Relaxed structures: SiP

Hydrostatic pressure was applied to SiP. The atoms and the lattice relaxed at each pressure.

SiP (R3m), relaxed in vdW-DF3-opt2 (Quantum ESPRESSO):
{"group": "R3m", "cell": {"a": 3.526, "c": 22.621}, "sites": [["P", "3a", 0, 0, 0.522], ["P", "3a", 0, 0, 0.7173], ["Si", "3a", 0, 0, 0.0054], ["Si", "3a", 0, 0, 0.9006]]}

SiP (R3m), at 1 GPa, relaxed in r2SCAN+D3(BJ) (VASP):
{"group": "R3m", "cell": {"a": 3.493, "c": 22.337}, "sites": [["P", "3a", 0, 0, 0.2833], ["P", "3a", 0, 0, 0.4774], ["Si", "3a", 0, 0, 0.0996], ["Si", "3a", 0, 0, 0.9944]]}

SiP (R3m), at 1 GPa, relaxed in rev-vdW-DF2 (Quantum ESPRESSO):
{"group": "R3m", "cell": {"a": 3.517, "c": 22.24}, "sites": [["P", "3a", 0, 0, 0.5205], ["P", "3a", 0, 0, 0.7187], ["Si", "3a", 0, 0, 0.0061], ["Si", "3a", 0, 0, 0.8999]]}

SiP (R3m), at 1 GPa, relaxed in vdW-DF3-opt2 (Quantum ESPRESSO):
{"group": "R3m", "cell": {"a": 3.516, "c": 22.073}, "sites": [["P", "3a", 0, 0, 0.2806], ["P", "3a", 0, 0, 0.4802], ["Si", "3a", 0, 0, 0.1005], ["Si", "3a", 0, 0, 0.9935]]}

SiP (R3m), at 2 GPa, relaxed in r2SCAN+D3(BJ) (VASP):
{"group": "R3m", "cell": {"a": 3.483, "c": 21.976}, "sites": [["P", "3a", 0, 0, 0.2819], ["P", "3a", 0, 0, 0.4788], ["Si", "3a", 0, 0, 0.1002], ["Si", "3a", 0, 0, 0.9937]]}

SiP (R3m), at 2 GPa, relaxed in rev-vdW-DF2 (Quantum ESPRESSO):
{"group": "R3m", "cell": {"a": 3.508, "c": 21.825}, "sites": [["P", "3a", 0, 0, 0.2796], ["P", "3a", 0, 0, 0.4812], ["Si", "3a", 0, 0, 0.1009], ["Si", "3a", 0, 0, 0.993]]}

SiP (R3m), at 2 GPa, relaxed in vdW-DF3-opt2 (Quantum ESPRESSO):
{"group": "R3m", "cell": {"a": 3.505, "c": 21.723}, "sites": [["P", "3a", 0, 0, 0.5184], ["P", "3a", 0, 0, 0.7208], ["Si", "3a", 0, 0, 0.0072], ["Si", "3a", 0, 0, 0.8989]]}

SiP (R3m), at 2 GPa, relaxed in r2SCAN+rVV10 (VASP):
{"group": "R3m", "cell": {"a": 3.491, "c": 22.089}, "sites": [["P", "3a", 0, 0, 0.5214], ["P", "3a", 0, 0, 0.7179], ["Si", "3a", 0, 0, 0.0061], ["Si", "3a", 0, 0, 0.8999]]}

SiP (R3m), at 4 GPa, relaxed in r2SCAN+D3(BJ) (VASP):
{"group": "R3m", "cell": {"a": 3.465, "c": 21.405}, "sites": [["P", "3a", 0, 0, 0.5189], ["P", "3a", 0, 0, 0.7203], ["Si", "3a", 0, 0, 0.0074], ["Si", "3a", 0, 0, 0.8987]]}

SiP (R3m), at 4 GPa, relaxed in rev-vdW-DF2 (Quantum ESPRESSO):
{"group": "R3m", "cell": {"a": 3.49, "c": 21.154}, "sites": [["P", "3a", 0, 0, 0.5161], ["P", "3a", 0, 0, 0.723], ["Si", "3a", 0, 0, 0.0084], ["Si", "3a", 0, 0, 0.8978]]}

SiP (R3m), at 4 GPa, relaxed in vdW-DF3-opt2 (Quantum ESPRESSO):
{"group": "R3m", "cell": {"a": 3.488, "c": 21.096}, "sites": [["P", "3a", 0, 0, 0.2767], ["P", "3a", 0, 0, 0.4842], ["Si", "3a", 0, 0, 0.1024], ["Si", "3a", 0, 0, 0.9915]]}
